Tetragonal Zn2YZr from first principles

This crystal was modelled from Mg2YZr (P4mm) by replacing Mg by Zn.

How was it computed?
r2SCAN: meta-GGA DFT (our DFT code), gave the structure
HSE06: hybrid DFT (our DFT code), relaxed for itself

Computing times, on virtual CPUs of a shared AMD EPYC server
Method | k-points | One run
r2SCAN (our DFT code) | 11×11×4 | 27 s on 1 CPU
r2SCAN+D3(BJ)-ATM (our DFT code) | 11×11×4 | 26 s on 1 CPU
HSE03 (our DFT code) | 9×9×3 | 69 s on 2 CPUs
HSE06 (our DFT code) | 9×9×3 | 72 s on 2 CPUs
One run is the wall time to compute the 4-atom cell from scratch, at fixed geometry with those k-points, plus any analysis of its bands, orbitals and charges, which differs between methods.

The plasma energy is the unscreened one, from the bands' slopes on the Fermi surface, which was sampled on a fine grid of its own, and not on the k-mesh. It is not the plasmon's energy, which is shifted by transitions between bands. Among metals that have been measured, Drude fits to optical data mostly come within 10% of such values for simple and noble metals. They are up to about 40% lower for transition metals and their compounds, and lower still for strongly correlated ones. The mean over directions is a root mean square. The resistivity is only the part that phonons cause in a perfect, ordered crystal, by the Boltzmann equation with harmonic phonons and no thermal expansion. In tests, half of 74 compounds measured 1.1 to 2 times r2SCAN's value, or 1.2 to 2.1 times PBEsol's, in part from their defects. A quarter measured more, carbides often several times as much, and a few about a third less than was computed. The mean over directions is the inverse of the mean conductivity, and is near a polycrystal's value. HSE06 tends to make a metal's bands too wide and its moments too large, so a GGA is often nearer to measurement.

What does the calculation predict?
Formation energy (eV/atom): r2SCAN gives −0.131, HSE06 gives −0.124
Volume per atom (Å³): r2SCAN gives 20.49, HSE06 gives 20.97
Resistivity from phonons at 300 K (mean over directions), in μΩ cm: r2SCAN gives 68.8
Drude plasma energy (mean over directions), in eV: r2SCAN gives 3.23

It has no band gap in r2SCAN, and the states at the Fermi level are mainly Zr d and Y d. It has none in HSE03 or HSE06 either. Local-orbital LDA in the program SIESTA disagrees on the volume per atom, giving 18.65 Å³. LDA in the program GPAW disagrees on the volume per atom, giving 18.91 Å³.

What is known of its stability?
At 0 K, r2SCAN finds no imaginary vibration in a supercell of 128 atoms.

Where are the atoms?
The crystal is tetragonal (P4mm). Its primitive cell in POSCAR format:
Zn2YZr
1.0
3.2027 0 0
0 3.2027 0
0 0 7.9914
Zn Y Zr
2 1 1
Direct
0 0 0.5215
0.5 0.5 0.6964
0 0 0.9689
0.5 0.5 0.2858